Tetragonal Co4V4Si7 from first principles

The starting structure is that of Co4Nb4Si7 (I4/mmm), with Nb replaced by V.

VASP relaxed the atoms and the lattice in PBE, with PBE PAW potentials (Si, V_pv, Co), a 520 eV cutoff, Gaussian smearing of 0.1 eV and 6×6×6 k-points along the computed cell's own vectors. The spins are collinear and spin–orbit coupling is left out, so no moment has an orbital part. An atom's moment is the part within a sphere round it, so the atoms' moments needn't add up to the cell's.

Computing times, on virtual CPUs of a shared Intel Xeon server
Method | k-points | Work | Runs | Total CPU time
PBE (VASP) | 6×6×6 | 1 cell of 30 atoms, relaxed | 2 | 5.1 h
A total includes any relaxation, mostly from another method's geometry, and further runs for band edges, spin states, other properties or references, whose cells and meshes can differ.

The PBE formation energy is against the pure elements, each relaxed by the same method, and has no fitted corrections. In a test on known compounds, such values lay typically 0.05 eV per atom from measured enthalpies, and over 0.18 in one case of ten. It doesn't show whether the crystal is stable against other compounds.

The crystal is tetragonal, I4/mmm (No. 139), with a = 12.204 Å, c = 4.871 Å. These and the sites are of the conventional cell, and the computed one has 30 atoms.

Element | Site | Position | Spin moment in PBE (μB)
Si | 8h | 0.3000, 0.3000, 0 | 0.00
Si | 8j | 0.0967, 1/2, 0 | 0.00
Si | 4e | 0, 0, 0.2484 | 0.00
Si | 8i | 0, 0.2875, 0 | 0.00
V | 8j | 0, 0.1877, 1/2 | 0.00
V | 8h | 0.1312, 0.1312, 0 | 0.00
Co | 16k | 0.1515, 0.3485, 1/4 | 0.00

Net spin moment of the 30-atom cell: PBE gives 0.00 μB
Formation energy: PBE gives −0.557 eV/atom
Volume: PBE gives 12.09 Å³ per atom

In PBE the state given has no atom with a moment of 0.1 μB or more, and no gap or one of under 0.1 eV. Its spins started with sizes of 2.5 μB on V and 2.5 μB on Co. The crystal was relaxed from a start with parallel spins. No antiparallel start was tried, and one might keep its moments. The relaxation kept the symmetry of the atoms and their starting spins. Any distortions of under 0.02 Å were then averaged out.